Triclinic KC2N5H4O6 from first principles

The starting structure is a calculated one from the Materials Cloud three-dimensional crystals database, as copied in the data set Massive Atomic Diversity.

HSE06+D3: hybrid DFT (VASP), gave the structure
r2SCAN+D3(BJ): meta-GGA DFT (our DFT code), relaxed for itself
SevenNet-l3i5+D3(BJ): machine-learned potential, relaxed for itself

Computing times, on virtual CPUs of a shared AMD EPYC server
Method | k-points | One run
HSE06+D3 (VASP) | 3×2×2 | not given
r2SCAN+D3(BJ) (our DFT code) | 5×4×3 | 1.7 min on 1 CPU
SCAN+rVV10 (VASP) | 5×4×3 | not given
r2SCAN+rVV10 (our DFT code) | 5×4×3 | 55 s on 2 CPUs
SevenNet-l3i5+D3(BJ) | n/a | 1.1 s on 1 CPU
One run is the wall time to compute the 18-atom cell from scratch, at fixed geometry with those k-points, plus any analysis of its bands, orbitals and charges, which differs between methods. Semilocal runs correct the energies, forces and stresses of HSE06+D3 (VASP) for a coarse k-mesh, and a single run's time leaves them out.

The formation energy's elemental references include diamond-cubic C. HSE06+D3 (VASP): In tests on layered crystals, this functional mostly had a layer's own lattice within 1%, but put the layers 2 to 3% too far apart. The HSE06+D3 k-mesh is coarse, which can put its gap about 0.1 eV off.

The crystal is triclinic (P1). Its primitive cell in extended XYZ format, in Å:
18
Lattice="4.6486 -0.0391 0.0065 -1.9109 5.8506 0.0273 -0.6465 -1.0098 7.7157" pbc="T T T"
H 1.517 0.791 6.418
H 1.459 3.772 1.836
H 2.303 2.195 0.206
H 2.832 3.092 2.169
C -0.205 2.135 4.492
C 0.928 0.771 3.529
N -0.633 2.155 3.226
N 0.113 1.257 2.592
N -0.782 2.965 5.506
N 0.778 1.285 4.743
N 1.903 -0.233 3.239
O -1.734 3.666 5.186
O -0.297 2.918 6.629
O 0.064 5.215 2.108
O 1.771 0.444 7.291
O 0.696 5.219 4.181
O 2.286 3.461 1.444
K -0.628 -0.998 7.692

Property | HSE06+D3 | r2SCAN+D3(BJ) | SevenNet-l3i5+D3(BJ)
Band gap (eV) | 4.00 | 2.97 | n/a
Formation energy (eV/atom) | n/a | −0.532 | −0.557
Volume per atom (Å³) | 11.64 | 11.26 | 11.95
Bulk modulus (GPa) | n/a | n/a | 15
Shear modulus (GPa) | n/a | n/a | 6

In HSE06+D3 the gap is nearly direct.

At 0 K, rVV10 in our DFT code finds no imaginary vibration at the zone centre.